Cubic Cr4SnS8 from first principles

The starting structure is a calculated one from the Alexandria database (agm003671311).

We optimised the atoms and lattice with plane-wave r2SCAN in our DFT code, keeping the symmetry. For comparison we relaxed it with PBEsol (our DFT code) and the machine-learned potential MACE-MPA-0.

Computing times, on virtual CPUs of a shared AMD EPYC server
Method | k-points | One run
r2SCAN (our DFT code) | 5×5×5 | 75 s on 1 CPU
r2SCAN (VASP) | 5×5×5 | not given
PBEsol (our DFT code) | 5×5×5 | 30 s on 1 CPU
r2SCAN (our DFT code, second run) | 5×5×5 | 50 s on 1 CPU
HSE06 (our DFT code) | 5×5×5 | 76 s on 8 CPUs
HSEsol (our DFT code) | 3×3×3 | 79 s on 2 CPUs
MACE-MPA-0 | n/a | under 1 s on 1 CPU
PBEsol+DMFT (w2dynamics) | 6×6×6 | not given
One run is the wall time to compute the 13-atom cell from scratch, at fixed geometry with those k-points, plus any analysis of its bands, orbitals and charges, which differs between methods. DMFT's k-points and times are for primitive cells, which can have fewer atoms, and one run covers its bands and all the iterations of its loop.

The formation energy's elemental references include the S8 molecule. The density of states is a broadened average over interpolated bands, and can be 20% or more from the value at the Fermi level itself. Bulk Cr4SnS8 was computed with parallel spins. At its relaxed geometry under PBEsol, the lower of two antiparallel starts ends within 15 meV per magnetic atom, so the true order is left open.

data_Cr4SnS8
_symmetry_space_group_name_H-M 'F-43m'
_symmetry_Int_Tables_number 216
_cell_length_a 10.137
_cell_length_b 10.137
_cell_length_c 10.137
_cell_angle_alpha 90
_cell_angle_beta 90
_cell_angle_gamma 90
loop_
_atom_site_label
_atom_site_fract_x
_atom_site_fract_y
_atom_site_fract_z
S1 0.1382 0.1382 0.1382
S2 0.1143 0.1143 0.6143
Cr1 0.1168 0.1168 0.3832
Sn1 0 0 0

At 0 K, PBEsol finds no imaginary vibration at the zone centre.

Formation energy (eV/atom): r2SCAN gives −0.924, PBEsol gives −0.632, MACE-MPA-0 gives −0.610
Spin moment per atom (μB): r2SCAN gives 0.92, PBEsol gives 0.88
Volume per atom (Å³): r2SCAN gives 20.03, PBEsol gives 19.18, MACE-MPA-0 gives 19.95
Bulk modulus (GPa): PBEsol gives 62, MACE-MPA-0 gives 48
Density of states within 0.4 eV of E_F (states/eV per atom): r2SCAN gives 0.27, PBEsol gives 0.32
Shear modulus (GPa): PBEsol gives 24, MACE-MPA-0 gives 21

It has no band gap in r2SCAN, and the states at the Fermi level are mainly S p and Cr d. Dynamical mean-field theory (PBEsol+DMFT in w2dynamics; U = 4.5 eV and J = 0.7 eV on Cr d; a static U of 3 eV on S p) describes the paramagnet at 600 K. Such results depend on U and J, and a gap is typically 0.6 eV off. The paramagnet is an insulator, whose states are 57% Cr d just below the gap and 64% just above. It has a gap of about 0.7 eV and unscreened d moments of up to 3.1 μB.